Computed properties of Y4CoCuS2 (Amm2)

This crystal was built from Y2CuS (Cmcm) by replacing 50% of the Cu by Co in an ordered pattern.

We optimised the atoms and lattice with plane-wave r2SCAN in VASP, keeping the symmetry. We then ran the hybrid HSE06 (VASP) on the result. For comparison we relaxed it with PBEsol (GPAW) and the machine-learned potential SevenNet-0.

Computing times, on virtual CPUs of a shared Intel Xeon server
Method | k-points | One run
r2SCAN (VASP) | 10×10×10 | not given
r2SCAN (GPAW) | 10×10×10 | 37 min on 8 CPUs
PBEsol (GPAW) | 10×10×10 | 10 min on 8 CPUs
TM (VASP) | 10×10×10 | not given
HSE06 (VASP) | 8×8×8 | not given
SevenNet-0 | n/a | under 1 s on 1 CPU
PBEsol+DMFT (w2dynamics) | 10×10×10 | not given
One run is the wall time to compute the 8-atom cell from scratch, at fixed geometry with those k-points, plus any analysis of its bands, orbitals and charges, which differs between methods. HSE06 (VASP) takes its exact exchange from every second k-point along each axis. DMFT's k-points and times are for primitive cells, which can have fewer atoms, and one run covers its bands and all the iterations of its loop.

The properties listed below are for a state with no moment on Co. The formation energy's elemental references include the S8 molecule. HSE06 tends to make a metal's bands too wide and its moments too large, so a GGA is often nearer to measurement. The density of states is a broadened average over interpolated bands, and can be 20% or more from the value at the Fermi level itself. The k-mesh alone can make changes of about 3% in the density of states, so its trend here is hardly resolved.

The crystal is orthorhombic (Amm2). Its primitive cell in fractional coordinates:
a, b, c = 3.85, 3.957, 11.233 Å; α, β, γ = 90°, 99.87°, 90°
S 0.8081 0.75 0.6162
S 0.1928 0.25 0.3857
Co 0.5318 0.75 0.0637
Cu 0.4645 0.25 0.9291
Y 0.9342 0.75 0.8685
Y 0.0677 0.25 0.1354
Y 0.684 0.75 0.368
Y 0.3167 0.25 0.6335

Formation energy (eV/atom): r2SCAN gives −1.221, PBEsol gives −1.190, SevenNet-0 gives −1.120
Volume per atom (Å³): r2SCAN gives 21.07, PBEsol gives 20.30, SevenNet-0 gives 21.17
Bulk modulus (GPa): SevenNet-0 gives 80
Density of states at E_F (states/eV per atom): r2SCAN gives 0.63, HSE06 gives 0.40, PBEsol gives 0.62

It has no band gap in r2SCAN, and the states at the Fermi level are mainly Y d and Co d. It has none in HSE06 either. Dynamical mean-field theory (PBEsol+DMFT in w2dynamics; U = 7.3 eV and J = 0.88 eV on Co d; a static U of 3 eV on S p) describes the paramagnet at 600 K. Such results depend on U and J, and some true Mott insulators stay metals. The paramagnet is a Fermi liquid. It has a mass enhancement of 1.2 and no large unscreened d moment.

At 0 K, SevenNet-0 finds no imaginary vibration in a supercell of 32 atoms.